In3AlN2SbP (Cm)

This crystal was modelled from In3AlN2P2 (Cm; itself made from InN by substitution) by replacing 50% of the P by Sb in an ordered pattern.

Structure relaxed by PBEsol in our DFT code. Relaxed separately: the hybrid HSE06 (our DFT code), the machine-learned potential PET-OMAD-S and r2SCAN (our DFT code).

Computing times, on virtual CPUs of a shared AMD EPYC server
Method | k-points | One run
PBEsol (our DFT code) | 11×7×11 | 3.4 min on 1 CPU
SCAN+rVV10 (VASP) | 11×7×11 | not given
r2SCAN (our DFT code) | 11×7×11 | 2.4 min on 1 CPU
HSEsol+SOC (our DFT code) | 6×4×6 | 5.9 min on 8 CPUs
HSE06 (our DFT code) | 10×7×10 | 1.7 min on 12 CPUs
HSE06 (VASP) | 10×6×10 | not given
PET-OMAD-S | n/a | under 1 s on 1 CPU
One run is the wall time to compute the 8-atom cell from scratch, at fixed geometry with those k-points, plus any analysis of its bands, orbitals and charges, which differs between methods. HSE06 (VASP) takes its exact exchange from every second k-point along each axis.

The formation energy's elemental references include orthorhombic P. HSE06 tends to make a metal's bands too wide and its moments too large, so a GGA is often nearer to measurement. The density of states is a broadened average over interpolated bands, and can be 20% or more from the value at the Fermi level itself.

The crystal is monoclinic (Cm). Its primitive cell in POSCAR format:
In3AlN2SbP
1.0
0 3.8773 0
-3.1892 0 5.9206
3.9496 -1.9386 5.9213
N Al Sb P In
2 1 1 1 3
Direct
0.5499 0.099 0.0998
0.8242 0.5066 0.6483
0.489 0.9057 0.9781
0.062 0.6263 0.124
0.3056 0.0161 0.6113
0.2764 0.4211 0.5529
0.7342 0.8864 0.4684
0.9986 0.2987 0.9973

Property | PBEsol | HSE06 | PET-OMAD-S | r2SCAN
Formation energy (eV/atom) | 0.014 | 0.002 | −0.008 | −0.098
Volume per atom (Å³) | 20.49 | 20.58 | 20.52 | 20.72
Bulk modulus (GPa) | n/a | n/a | 80 | 83
Density of states within 0.4 eV of E_F (states/eV per atom) | 0.12 | 0.06 | n/a | 0.08
Shear modulus (GPa) | n/a | n/a | 30 | 33
Debye temperature from elasticity (K) | n/a | n/a | 282 | 296

It has no band gap in PBEsol. It has none in HSE06 either.

At 0 K, PBEsol finds no imaginary vibration at the zone centre.